Computed properties of Hf2TiSe4Te2 (P3m1)

The starting structure is that of HfSe2 (P-3m1), with 1/3 of the Se replaced by Te and 1/3 of the Hf replaced by Ti in one ordered arrangement.

Method
The geometry is from r2SCAN+D3(BJ) (VASP, 450 eV cutoff) under symmetry constraints. Single-point runs followed with PBEsol (GPAW). Values from PBE+D3(BJ) (VASP) follow a separate relaxation.

Computing times, on virtual CPUs of a shared server
Method | k-points | One run
r2SCAN+D3(BJ) (VASP) | 11×11×2 | not given
r2SCAN+D3(BJ) (GPAW) | 11×11×2 | 2.6 min on 8 CPUs
PBE+D3(BJ) (VASP) | 11×11×2 | not given
r2SCAN (VASP) | 11×11×2 | not given
One run is the wall time to compute the 9-atom cell from scratch, at fixed geometry with those k-points, plus any analysis of its bands, orbitals and charges, which differs between methods.

The density of states is a broadened average over interpolated bands, and can be 20% or more from the value at the Fermi level itself. The orbitals' densities at the program's own Fermi level add up to more than the r2SCAN+D3(BJ) density of states. Two such values in three are over 10% too low, and some by half.

Structure
The crystal is trigonal (P3m1). Its primitive cell in JSON:
{"lattice_angstrom": [[3.7524, 0.0, 0.0], [-1.8762, 3.2497, 0.0], [0.0, 0.0, 19.1069]], "species": ["Ti", "Se", "Se", "Se", "Se", "Te", "Te", "Hf", "Hf"], "fractional": [[0.0, 0.0, 0.6522], [0.6667, 0.3333, 0.2597], [0.6667, 0.3333, 0.5817], [0.3333, 0.6667, 0.4221], [0.6667, 0.3333, 0.9141], [0.3333, 0.6667, 0.0909], [0.3333, 0.6667, 0.7453], [0.0, 0.0, 0.993], [0.0, 0.0, 0.341]]}

Properties
Property | Method and value
Formation energy (eV/atom) | r2SCAN+D3(BJ) gives −1.293, PBE+D3(BJ) gives −1.099
Density of states within 0.4 eV of E_F (states/eV per atom) | r2SCAN+D3(BJ) gives 0.18, PBE+D3(BJ) gives 0.27, PBEsol gives 0.24